Relaxed structures: Hf2ZrSe6

In Hf2ZrSe6, one Zr atom in 4 was replaced by Ta or Bi. All runs used one cell of 36 atoms, in which the atoms and the lattice relaxed.

Ta substituting for Zr in Hf2ZrSe6 (P-3m1), 1 in 4, spin-polarized, relaxed in PBE+D3(BJ) (VASP):
{"group": "P-3m1", "cell": {"a": 7.389, "c": 18.219}, "sites": [["Hf", "2c", 0, 0, 0.3331], ["Hf", "6i", 0.0001, 0.5, 0.3327], ["Se", "2d", "1/3", "2/3", 0.245], ["Se", "2d", "1/3", "2/3", 0.58], ["Se", "2d", "1/3", "2/3", 0.911], ["Se", "6i", 0.1615, 0.323, 0.0879], ["Se", "6i", 0.1665, 0.333, 0.7545], ["Se", "6i", 0.1669, 0.3338, 0.4203], ["Ta", "1a", 0, 0, 0], ["Zr", "3e", 0, 0.5, 0]]}

Bi substituting for Zr in Hf2ZrSe6 (P-3m1), 1 in 4, spin-polarized, relaxed in PBE+D3(BJ) (VASP):
{"group": "P-3m1", "cell": {"a": 7.518, "c": 18.058}, "sites": [["Bi", "1a", 0, 0, 0], ["Hf", "2c", 0, 0, 0.3332], ["Hf", "6i", 0.0003, 0.5002, 0.6664], ["Se", "2d", "1/3", "2/3", 0.2474], ["Se", "2d", "1/3", "2/3", 0.5795], ["Se", "2d", "1/3", "2/3", 0.9112], ["Se", "6i", 0.1665, 0.333, 0.4202], ["Se", "6i", 0.1668, 0.3337, 0.753], ["Se", "6i", 0.1768, 0.3537, 0.0911], ["Zr", "3e", 0, 0.5, 0]]}
